Computed properties of Ti2W5 (C2/m)

The starting structure is that of W (Im-3m), with 2/7 of the W replaced by Ti in one ordered arrangement.

How was it computed?
VASP relaxed the cell in r2SCAN, with PBE PAW potentials (Ti_sv, W_sv), a 450 eV cutoff, Gaussian smearing of 0.1 eV. A copy was also relaxed with PBEsol (VASP) and the machine-learned potential PET-OMat-S.

Computing times, on virtual CPUs of a shared Intel Xeon server
Method | k-points | One run
r2SCAN (VASP) | 12×12×5 | 3.4 min on 8 CPUs
PBEsol (VASP) | 12×12×5 | 3 min on 4 CPUs
PET-OMat-S | n/a | under 1 s on 1 CPU
One run is the wall time to compute the 7-atom cell from scratch, at fixed geometry with those k-points, plus any analysis of its bands, orbitals and charges, which differs between methods.

The density of states is a broadened average over interpolated bands, and can be 20% or more from the value at the Fermi level itself. The k-mesh alone can make changes of about 3% in the density of states, so its trend here is hardly resolved.

What does the calculation predict?
Property | Method and value
Formation energy (eV/atom) | r2SCAN gives −0.033, PBEsol gives −0.053, PET-OMat-S gives −0.045
Volume per atom (Å³) | r2SCAN gives 15.99, PBEsol gives 15.64, PET-OMat-S gives 16.17
Bulk modulus (GPa) | PET-OMat-S gives 222
Density of states at E_F (states/eV per atom) | r2SCAN gives 0.78, PBEsol gives 0.79
Highest phonon at Γ (cm⁻¹) | PBEsol gives 291, PET-OMat-S gives 270

It has no band gap in r2SCAN, and the states at the Fermi level are mainly W d and Ti d.

What is known of its stability?
At 0 K, PBEsol finds no imaginary vibration at the zone centre.

Where are the atoms?
The crystal is monoclinic (C2/m). Its primitive cell in POSCAR format:
Ti2W5
1.0
-1.5866 5.0137 0.0035
1.5866 5.0137 0.0035
0 -0.9773 -7.037
Ti W
2 5
Direct
0.863 0.863 0.5725
0.137 0.137 0.4275
0 0 0
0.2829 0.2829 0.8569
0.5751 0.5751 0.7202
0.4249 0.4249 0.2798
0.7171 0.7171 0.1431